Relaxed structures: Cu2TaNbS6

A uniaxial stress strained Cu2TaNbS6 along [010]. Positive strain is tensile. Indices refer to the conventional cell of the ordered crystal (Pmc21). The atoms and the rest of the lattice relaxed, so that the only stress is the imposed one.

Cu2TaNbS6 (Pmc21), -0.8% uniaxial strain along [010], relaxed in PBE (VASP):
{"group": "Pmc2_1", "cell": {"a": 3.52, "b": 11.886, "c": 9.654}, "sites": [["Cu", "2a", 0, 0.4631, 0.2284], ["Cu", "2b", 0.5, 0.036, 0.7709], ["Nb", "2b", 0.5, 0.3833, 0.6065], ["S", "2a", 0, 0.0744, 0.9164], ["S", "2a", 0, 0.3484, 0.4195], ["S", "2a", 0, 0.3491, 0.7759], ["S", "2b", 0.5, 0.1513, 0.5798], ["S", "2b", 0.5, 0.1528, 0.225], ["S", "2b", 0.5, 0.4246, 0.0832], ["Ta", "2a", 0, 0.1182, 0.3945]]}

Cu2TaNbS6 (Pmc21), +0.8% uniaxial strain along [010], relaxed in PBE (VASP):
{"group": "Pmc2_1", "cell": {"a": 3.517, "b": 12.077, "c": 9.585}, "sites": [["Cu", "2a", 0, 0.4652, 0.2305], ["Cu", "2b", 0.5, 0.0337, 0.7689], ["Nb", "2b", 0.5, 0.3831, 0.6067], ["S", "2a", 0, 0.0707, 0.9157], ["S", "2a", 0, 0.3476, 0.4189], ["S", "2a", 0, 0.3495, 0.7778], ["S", "2b", 0.5, 0.1521, 0.5805], ["S", "2b", 0.5, 0.1527, 0.2231], ["S", "2b", 0.5, 0.428, 0.0838], ["Ta", "2a", 0, 0.1186, 0.3942]]}

Cu2TaNbS6 (Pmc21), +1.6% uniaxial strain along [010], relaxed in PBE (VASP):
{"group": "Pmc2_1", "cell": {"a": 3.515, "b": 12.173, "c": 9.552}, "sites": [["Cu", "2a", 0, 0.4667, 0.2323], ["Cu", "2b", 0.5, 0.0322, 0.767], ["Nb", "2b", 0.5, 0.3828, 0.6073], ["S", "2a", 0, 0.0688, 0.9146], ["S", "2a", 0, 0.3473, 0.4191], ["S", "2a", 0, 0.3492, 0.7792], ["S", "2b", 0.5, 0.1524, 0.5803], ["S", "2b", 0.5, 0.153, 0.2217], ["S", "2b", 0.5, 0.4299, 0.085], ["Ta", "2a", 0, 0.1189, 0.3935]]}

Cu2TaNbS6 (Pmc21), +1.6% uniaxial strain along [010], other dimensions held, relaxed in PBE (VASP):
{"group": "Pmc2_1", "cell": {"a": 3.519, "b": 12.173, "c": 9.622}, "sites": [["Cu", "2a", 0, 0.4666, 0.2326], ["Cu", "2b", 0.5, 0.0323, 0.7667], ["Nb", "2b", 0.5, 0.3832, 0.6067], ["S", "2a", 0, 0.0693, 0.9133], ["S", "2a", 0, 0.3479, 0.4197], ["S", "2a", 0, 0.3489, 0.777], ["S", "2b", 0.5, 0.1517, 0.5797], ["S", "2b", 0.5, 0.1532, 0.2239], ["S", "2b", 0.5, 0.4295, 0.0864], ["Ta", "2a", 0, 0.1185, 0.3942]]}
